Relaxed structures: Sc2InAlN4

The Al and Sc atoms of Sc2InAlN4 were arranged in different patterns on the sites that they share. All patterns used one cell of 16 atoms with 6 of these sites, and the atoms and the lattice relaxed.

Sc2InAlN4 (R-3m), R-3m order with 40% unlike pairs, relaxed in PBEsol (VASP):
{"group": "R-3m", "cell": {"a": 3.145, "c": 30.364}, "sites": [["Al", "3a", 0, 0, 0], ["In", "3b", 0, 0, 0.5], ["N", "6c", 0, 0, 0.1209], ["N", "6c", 0, 0, 0.3703], ["Sc", "6c", 0, 0, 0.2537]]}

Sc2InAlN4 (R-3m), R-3m order with 20% unlike pairs, relaxed in PBEsol (VASP):
{"group": "R-3m", "cell": {"a": 3.133, "c": 61.17}, "sites": [["Al", "6c", 0, 0, 0.1271], ["In", "6c", 0, 0, 0.2476], ["N", "6c", 0, 0, 0.063], ["N", "6c", 0, 0, 0.1879], ["N", "6c", 0, 0, 0.3121], ["N", "6c", 0, 0, 0.4425], ["Sc", "3a", 0, 0, 0], ["Sc", "3b", 0, 0, 0.5], ["Sc", "6c", 0, 0, 0.3758]]}

Sc2InAlN4 (R3m), R3m order with 20% unlike pairs, relaxed in PBEsol (VASP):
{"group": "R3m", "cell": {"a": 3.133, "c": 30.581}, "sites": [["Al", "3a", 0, 0, 0.2514], ["In", "3a", 0, 0, 0.502], ["N", "3a", 0, 0, 0.1235], ["N", "3a", 0, 0, 0.3731], ["N", "3a", 0, 0, 0.6216], ["N", "3a", 0, 0, 0.8824], ["Sc", "3a", 0, 0, 0.7488], ["Sc", "3a", 0, 0, 0.9971]]}
